Crystal record: Ca2VO4 (Pbam)

The starting structure is a calculated one from the Open Quantum Materials Database.

Method
The geometry is from r2SCAN (VASP, 520 eV cutoff) under symmetry constraints. Single-point runs followed with the hybrid HSE06 (VASP) and all-electron LDA+U (FLEUR; U = 3 eV on V 3d (fully localised limit, J = 0)). Values from PBEsol (GPAW) follow a separate relaxation.

Computing times, on virtual CPUs of a shared Intel Xeon server
Method | k-points | One run
r2SCAN (VASP) | 5×3×8 | not given
r2SCAN (GPAW) | 5×3×8 | 10 min on 8 CPUs
PBEsol (GPAW) | 5×3×8 | 3.6 min on 8 CPUs
LDA+U (FLEUR) | 5×3×8 | not given
r2SCAN+rVV10 (VASP) | 5×3×8 | not given
r2SCAN+SOC (VASP) | 5×3×8 | not given
rMS-RPBEl (VASP) | 5×3×8 | not given
sX-LDA (VASP) | 3×2×5 | not given
HSE06 (VASP) | 3×2×5 | not given
One run is the wall time to compute the 14-atom cell from scratch, at fixed geometry with those k-points, plus any analysis of its bands, orbitals and charges, which differs between methods.

The spins were started parallel.

Properties
Property | r2SCAN | HSE06 | PBEsol | LDA+U
Band gap (eV) | 1.02 | 3.17 | 0.18 | 1.38
Formation energy (eV/atom) | −3.075 | n/a | −2.789 | n/a
Spin moment per atom (μB) | 0.14 | 0.14 | 0.14 | 0.14
Volume per atom (Å³) | 11.97 | n/a | 11.77 | n/a
Harmonic-mean hole mass (m_e) | 2.82 | n/a | n/a | n/a

In r2SCAN the valence edge is mainly V d; the conduction edge is mainly V d.

Structure
{"space_group": "Pbam (No. 55)", "abc_angstrom": [5.672, 9.242, 3.196], "angles": [90, 90, 90], "sites": [["O", "4g", 0.2165, 0.05, 0], ["O", "4h", 0.3779, 0.315, 0.5], ["Ca", "4g", 0.0807, 0.3203, 0], ["V", "2b", 0, 0, 0.5]]}

Ca has 7 O at 2.32 to 2.61 Å; V has 6 O at 1.84 to 2.07 Å.